Relaxed structures: Ge4HfSnO8

One point defect at a time was put into Ge4HfSnO8: Ge vacancy (site 1 of 2); Ge vacancy (site 2 of 2). The perfect cell has 42 atoms. Its lattice was held, and the atoms relaxed.

Ge4HfSnO8 (P2/m), relaxed in HSE06:
{"group": "P2/m", "cell": {"a": 7.356, "b": 3.121, "c": 9.03, "beta": 90.01}, "sites": [["Ge", "2n", 0.1024, 0.5, 0.6748], ["Ge", "2n", 0.3957, 0.5, 0.1707], ["Hf", "1g", 0.5, 0, 0.5], ["O", "2m", 0.1516, 0, 0.8057], ["O", "2m", 0.3494, 0, 0.3009], ["O", "2n", 0.148, 0.5, 0.0882], ["O", "2n", 0.3484, 0.5, 0.588], ["Sn", "1a", 0, 0, 0]]}

A neutral Ge vacancy (site 1 of 2) in Ge4HfSnO8 (P2/m), 42-atom cell, relaxed in HSE06:
41
Lattice="-7.3561 0 0.0043 -0.0034 0 -9.0296 0 -9.364 0" pbc="T T T"
Sn -0.159 -9.337 -8.559
O -6.116 -4.597 -8.493
O -6.103 -1.478 -8.462
O -6.227 -7.793 -8.285
Ge -4.42 -7.774 -7.47
O -1.147 -5.896 -7.52
Ge -4.365 -4.668 -7.507
Ge -4.357 -1.551 -7.514
O -0.641 -3.077 -6.887
O -0.648 -0.238 -6.664
O -4.773 -6.221 -6.324
O -4.74 -3.101 -6.334
O -4.715 -0.055 -6.34
Ge -0.668 -4.999 -6.068
Ge -0.707 -1.702 -5.721
O -2.621 -7.806 -5.187
O -2.554 -4.703 -5.249
O -2.432 -1.645 -5.142
Hf -3.602 -9.329 -4.527
Hf -3.642 -6.295 -4.496
Hf -3.694 -3.206 -4.498
O -4.897 -1.598 -3.893
O -4.85 -7.853 -3.764
O -4.864 -4.696 -3.721
Ge -6.733 -7.766 -3.367
Ge -6.612 -1.572 -3.343
Ge -6.728 -4.769 -3.104
O -2.632 -3.079 -2.671
O -2.625 -0.058 -2.655
O -2.592 -6.264 -2.624
O -6.735 -0.057 -2.464
O -6.583 -2.891 -2.109
O -6.435 -6.318 -1.91
Ge -2.937 -7.828 -1.458
Ge -2.866 -4.658 -1.475
Ge -2.986 -1.551 -1.477
O -1.025 -4.558 -0.892
O -1.157 -7.893 -0.577
O -1.215 -1.497 -0.448
Sn -7.337 -6.219 -0.063
Sn -7.287 -3.033 -0.041

A neutral Ge vacancy (site 1 of 2) in Ge4HfSnO8 (P2/m), 42-atom cell, relaxed in PBEsol:
41
Lattice="-7.065 0 -0.0008 -0.0097 0 -9.0691 0 -9.3879 0" pbc="T T T"
Sn -7.026 -3.098 -9.055
Sn -0.033 -0.019 -8.908
O -5.765 -1.558 -8.552
O -5.824 -4.662 -8.509
O -5.882 -7.834 -8.428
Ge -4.11 -7.813 -7.521
O -1.151 -5.937 -7.473
Ge -4.087 -4.676 -7.535
Ge -4.058 -1.576 -7.542
O -0.631 -3.101 -6.953
O -0.683 -0.219 -6.969
O -4.563 -6.233 -6.398
O -4.559 -3.089 -6.363
O -4.504 -0.049 -6.395
Ge -0.583 -4.995 -6.056
Ge -0.655 -1.6 -5.907
O -2.463 -7.787 -5.183
O -2.414 -4.696 -5.241
O -2.338 -1.613 -5.201
Hf -3.461 -9.323 -4.556
Hf -3.542 -6.292 -4.527
Hf -3.57 -3.188 -4.516
O -4.735 -7.863 -3.797
O -4.753 -4.68 -3.789
O -4.703 -1.552 -3.844
Ge -6.578 -7.797 -3.178
Ge -6.398 -1.535 -3.192
Ge -6.598 -4.741 -3.075
O -2.542 -3.095 -2.681
O -2.498 -0.038 -2.682
O -2.547 -6.255 -2.641
O -6.284 -2.967 -2.058
O -6.367 -0.079 -2.084
O -6.161 -6.327 -1.908
Ge -2.934 -7.852 -1.501
Ge -2.887 -4.671 -1.497
Ge -2.962 -1.555 -1.506
O -1.04 -4.619 -0.867
O -1.165 -7.884 -0.636
O -1.216 -1.57 -0.528
Sn -7.061 -6.259 -0.013

A neutral Ge vacancy (site 1 of 2) in Ge4HfSnO8 (P2/m), 42-atom cell, relaxed in r2SCAN:
41
Lattice="-7.1443 0 0.0043 -0.0033 0 -9.0846 0 -9.364 0" pbc="T T T"
Sn -7.101 -3.083 -9.069
Sn -0.045 -0.012 -8.9
O -5.906 -4.644 -8.514
O -5.856 -1.545 -8.539
O -5.975 -7.81 -8.422
Ge -4.205 -7.794 -7.529
O -1.133 -5.926 -7.499
Ge -4.177 -4.668 -7.55
Ge -4.148 -1.561 -7.549
O -0.65 -3.083 -6.974
O -0.694 -0.235 -6.978
O -4.618 -6.227 -6.398
O -4.613 -3.083 -6.372
O -4.574 -0.046 -6.39
Ge -0.61 -4.993 -6.08
Ge -0.683 -1.604 -5.911
O -2.447 -4.689 -5.257
O -2.5 -7.779 -5.179
O -2.36 -1.609 -5.213
Hf -3.501 -9.307 -4.554
Hf -3.565 -6.279 -4.53
Hf -3.597 -3.18 -4.528
O -4.77 -7.842 -3.785
O -4.788 -4.668 -3.783
O -4.755 -1.56 -3.848
Ge -6.604 -7.781 -3.197
Ge -6.439 -1.536 -3.194
Ge -6.613 -4.725 -3.091
O -2.555 -3.084 -2.693
O -2.525 -0.046 -2.677
O -2.559 -6.237 -2.64
O -6.431 -0.078 -2.112
O -6.344 -2.952 -2.048
O -6.236 -6.309 -1.911
Ge -2.928 -7.827 -1.495
Ge -2.877 -4.655 -1.499
Ge -2.955 -1.556 -1.507
O -1.052 -4.596 -0.85
O -1.164 -7.863 -0.644
O -1.204 -1.556 -0.547
Sn -7.143 -6.237 -0.023

A neutral Ge vacancy (site 2 of 2) in Ge4HfSnO8 (P2/m), 42-atom cell, spin-polarized, relaxed in HSE06:
41
Lattice="-7.3561 0 0.0043 -0.0034 0 -9.0296 0 -9.364 0" pbc="T T T"
Sn -7.341 -3.121 -9.017
Sn -7.315 -9.359 -8.934
Sn -7.315 -6.248 -8.934
O -6.18 -4.667 -8.267
O -6.18 -1.576 -8.267
O -6.142 -7.803 -8.196
Ge -4.288 -7.803 -7.671
Ge -4.372 -4.682 -7.628
Ge -4.372 -1.561 -7.628
O -1.06 -3.121 -7.261
O -1.063 -9.356 -7.215
O -1.063 -6.251 -7.215
O -4.55 -6.176 -6.519
O -4.609 -3.121 -6.498
O -4.55 -0.067 -6.519
Ge -0.693 -7.803 -5.972
Ge -0.757 -4.665 -6.023
Ge -0.757 -1.577 -6.023
O -2.524 -4.622 -5.288
O -2.524 -1.62 -5.288
O -2.454 -7.803 -5.215
Hf -3.706 -3.121 -4.526
Hf -3.686 -9.342 -4.448
Hf -3.686 -6.265 -4.448
O -4.807 -7.803 -3.985
O -4.916 -4.655 -3.872
O -4.916 -1.588 -3.872
Ge -6.662 -4.698 -2.98
Ge -6.662 -1.544 -2.98
O -2.688 -5.934 -2.725
O -2.688 -0.308 -2.725
Ge -7.268 -7.803 -2.575
O -2.828 -3.121 -2.445
O -6.366 -6.211 -1.76
O -6.297 -3.121 -1.765
O -6.366 -0.032 -1.76
Ge -2.859 -4.748 -1.448
Ge -2.859 -1.495 -1.448
O -0.874 -7.803 -0.84
O -1.143 -4.686 -0.681
O -1.143 -1.556 -0.681

A neutral Ge vacancy (site 2 of 2) in Ge4HfSnO8 (P2/m), 42-atom cell, spin-polarized, relaxed in PBEsol (doubtful):
41
Lattice="-7.065 0 -0.0008 -0.0097 0 -9.0691 0 -9.3879 0" pbc="T T T"
Sn -7.051 -3.129 -9.065
Sn -7.026 -9.375 -9.011
Sn -7.026 -6.272 -9.011
O -5.834 -7.823 -8.283
O -5.891 -4.683 -8.323
O -5.891 -1.575 -8.323
Ge -3.99 -7.823 -7.677
Ge -4.107 -4.689 -7.625
Ge -4.107 -1.569 -7.625
O -1.037 -3.129 -7.268
O -1.029 -9.371 -7.237
O -1.029 -6.275 -7.237
O -4.351 -6.199 -6.534
O -4.407 -3.129 -6.51
O -4.351 -0.059 -6.534
Ge -0.635 -4.685 -6.051
Ge -0.635 -1.574 -6.051
Ge -0.579 -7.823 -6.01
O -2.382 -4.648 -5.267
O -2.382 -1.61 -5.267
O -2.332 -7.823 -5.197
Hf -3.565 -9.362 -4.454
Hf -3.565 -6.285 -4.454
Hf -3.55 -3.129 -4.514
O -4.718 -7.823 -4.018
O -4.793 -4.666 -3.938
O -4.793 -1.593 -3.938
Ge -6.51 -4.697 -3.007
Ge -6.51 -1.561 -3.007
O -2.627 -5.972 -2.705
O -2.627 -0.287 -2.705
Ge -7.007 -7.823 -2.645
O -2.769 -3.129 -2.479
O -6.095 -6.224 -1.826
O -6.031 -3.129 -1.811
O -6.095 -0.035 -1.826
Ge -2.872 -4.759 -1.435
Ge -2.872 -1.499 -1.435
O -0.912 -7.823 -0.86
O -1.128 -4.698 -0.683
O -1.128 -1.561 -0.683

A neutral Ge vacancy (site 2 of 2) in Ge4HfSnO8 (P2/m), 42-atom cell, spin-polarized, relaxed in r2SCAN:
41
Lattice="-7.1443 0 0.0043 -0.0033 0 -9.0846 0 -9.364 0" pbc="T T T"
Sn -7.129 -3.121 -9.076
Sn -7.107 -9.356 -9.007
Sn -7.107 -6.25 -9.007
O -5.918 -7.803 -8.289
O -5.965 -4.67 -8.338
O -5.965 -1.573 -8.338
Ge -4.086 -7.803 -7.707
Ge -4.186 -4.686 -7.654
Ge -4.186 -1.557 -7.654
O -1.03 -9.351 -7.251
O -1.03 -6.255 -7.251
O -1.029 -3.121 -7.291
O -4.409 -6.182 -6.555
O -4.409 -0.061 -6.555
O -4.462 -3.121 -6.54
Ge -0.663 -4.67 -6.065
Ge -0.663 -1.572 -6.065
Ge -0.608 -7.803 -6.016
O -2.407 -4.629 -5.291
O -2.407 -1.614 -5.291
O -2.351 -7.803 -5.222
Hf -3.588 -9.341 -4.464
Hf -3.588 -6.266 -4.464
Hf -3.584 -3.121 -4.535
O -4.724 -7.803 -4.017
O -4.82 -4.652 -3.92
O -4.82 -1.591 -3.92
Ge -6.54 -4.691 -3
Ge -6.54 -1.551 -3
O -2.63 -5.944 -2.721
O -2.63 -0.299 -2.721
Ge -7.111 -7.803 -2.604
O -2.768 -3.121 -2.465
O -6.185 -6.209 -1.8
O -6.107 -3.121 -1.792
O -6.185 -0.034 -1.8
Ge -2.859 -4.749 -1.447
Ge -2.859 -1.494 -1.447
O -0.907 -7.803 -0.844
O -1.144 -4.685 -0.673
O -1.144 -1.558 -0.673
